Relaxed structures: SnSe

In SnSe, every Se atom was replaced by S or Te. Each began in the structure of SnSe, and the atoms and the lattice relaxed within its symmetry.

SnSe (Pnma), relaxed in rVV10:
{"group": "Pnma", "cell": {"a": 11.858, "b": 4.249, "c": 4.568}, "sites": [["Se", "4c", 0.1439, 0.25, 0.5303], ["Sn", "4c", 0.121, 0.75, 0.119]]}

SnTe (Pnma), relaxed in rVV10:
{"group": "Pnma", "cell": {"a": 12.578, "b": 4.561, "c": 4.751}, "sites": [["Sn", "4c", 0.1241, 0.75, 0.1022], ["Te", "4c", 0.138, 0.25, 0.5318]]}

SnS (Pnma), held on the lattice of SnSe, relaxed in rVV10:
{"group": "Pnma", "cell": {"a": 11.921, "b": 4.259, "c": 4.543}, "sites": [["S", "4c", 0.1528, 0.25, 0.521], ["Sn", "4c", 0.1278, 0.75, 0.1408]]}
